Computed properties of Na2AlGaTe4 (I-42m)

This crystal was derived from NaAlSe2 (I4/mcm) by replacing 50% of the Al by Ga in an ordered pattern, then replacing Se by Te.

How was it computed?
Our DFT code relaxed the cell in r2SCAN, with our DFT code's soft PAW datasets, plane waves to 500 eV, Gaussian smearing of 0.02 eV. That geometry also served for the hybrid HSE06 (our DFT code). A copy was also relaxed with PBEsol (our DFT code).

Computing times, on virtual CPUs of a shared AMD EPYC server
Method | k-points | One run
r2SCAN (our DFT code) | 5×5×5 | 45 s on 1 CPU
PBEsol (our DFT code) | 5×5×5 | 28 s on 1 CPU
r2SCAN+D3(BJ)-ATM (our DFT code) | 5×5×5 | 26 s on 1 CPU
r2SCAN-L (VASP) | 5×5×5 | not given
HSE06 (our DFT code) | 3×3×3 | 60 s on 1 CPU
One run is the wall time to compute the 8-atom cell from scratch, at fixed geometry with those k-points, plus any analysis of its bands, orbitals and charges, which differs between methods.

Spin-orbit coupling is left out of the properties listed below, though the crystal holds Te.

Where are the atoms?
The crystal is tetragonal (I-42m). Its primitive cell in JSON:
{"lattice_angstrom": [[-4.1326, 4.1326, 3.4291], [4.1326, -4.1326, 3.4291], [4.1326, 4.1326, -3.4291]], "species": ["Na", "Na", "Ga", "Al", "Te", "Te", "Te", "Te"], "fractional": [[0.25, 0.25, 0.0], [0.75, 0.75, 0.0], [0.75, 0.25, 0.5], [0.25, 0.75, 0.5], [0.6721, 0.1721, 0.8452], [0.327, 0.827, 0.1548], [0.173, 0.3279, 0.5], [0.8279, 0.673, 0.5]]}

What does the calculation predict?
Property | Method and value
Band gap (eV) | r2SCAN gives 1.07, HSE06 gives 1.42, PBEsol gives 0.57
Formation energy (eV/atom) | r2SCAN gives −0.771, PBEsol gives −0.610
Volume per atom (Å³) | r2SCAN gives 29.28, PBEsol gives 27.81
Bulk modulus (GPa) | PBEsol gives 26

In r2SCAN the gap is indirect; the valence edge is mainly Te p; the conduction edge is mainly Te p and Ga s.

What is known of its stability?
At 0 K, r2SCAN finds no imaginary vibration at the zone centre.